Tetragonal CaCoGe from first principles

The starting structure is a calculated one from the Alexandria database (agm002141218).

Method
We optimised the atoms and lattice with plane-wave r2SCAN in our DFT code, keeping the symmetry. For comparison we relaxed it with the hybrid HSE06 (our DFT code), PBEsol (VASP) and the machine-learned potential SevenNet-l3i5.

Computing times, on virtual CPUs of a shared AMD EPYC server
Method | k-points | One run
r2SCAN (our DFT code) | 9×9×5 | 37 s on 1 CPU
r2SCAN (VASP) | 9×9×5 | not given
PBEsol (VASP) | 9×9×5 | not given
mBEEF (VASP) | 9×9×5 | not given
LAK (VASP) | 9×9×5 | not given
HSE06 (our DFT code) | 7×7×4 | 70 s on 2 CPUs
HSE12s (our DFT code) | 7×7×4 | 64 s on 2 CPUs
SevenNet-l3i5 | n/a | under 1 s on 1 CPU
PBEsol+DMFT (w2dynamics) | 10×10×6 | not given
One run is the wall time to compute the 6-atom cell from scratch, at fixed geometry with those k-points, plus any analysis of its bands, orbitals and charges, which differs between methods. DMFT's k-points and times are for primitive cells, which can have fewer atoms, and one run covers its bands and all the iterations of its loop.

The properties listed below are for a state with no moment on Co. HSE06 tends to make a metal's bands too wide and its moments too large, so a GGA is often nearer to measurement. The density of states is a broadened average over interpolated bands, and can be 20% or more from the value at the Fermi level itself.

Structure
{"space_group": "P4/nmm (No. 129, origin choice 1)", "abc_angstrom": [4.026, 4.026, 6.905], "angles": [90, 90, 90], "sites": [["Ca", "2c", 0.5, 0, 0.3192], ["Co", "2a", 0, 0, 0], ["Ge", "2c", 0, 0.5, 0.1831]]}

Properties
Formation energy (eV/atom): r2SCAN gives −0.410, HSE06 gives −0.273, PBEsol gives −0.502, SevenNet-l3i5 gives −0.512
Volume per atom (Å³): r2SCAN gives 18.66, HSE06 gives 18.92, PBEsol gives 18.30, SevenNet-l3i5 gives 21.16
Bulk modulus (GPa): HSE06 gives 41, PBEsol gives 62, SevenNet-l3i5 gives 28
Density of states at E_F (states/eV per atom): r2SCAN gives 0.67, HSE06 gives 0.42, PBEsol gives 0.78
Shear modulus (GPa): PBEsol gives 38, SevenNet-l3i5 gives 19
Debye temperature from elasticity (K): PBEsol gives 341, SevenNet-l3i5 gives 246
Highest phonon at Γ (cm⁻¹): HSE06 gives 280, PBEsol gives 274, SevenNet-l3i5 gives 253

It has no band gap in r2SCAN. It has none in HSE06 or HSE12s either. Dynamical mean-field theory (PBEsol+DMFT in w2dynamics; U = 7.3 eV and J = 0.88 eV on Co d) describes the paramagnet at 600 K. Such results depend on U and J. The paramagnet is a Fermi liquid. It has a mass enhancement of 1.3 and no large unscreened d moment.

Stability
At 0 K, PBEsol finds no imaginary vibration at the zone centre.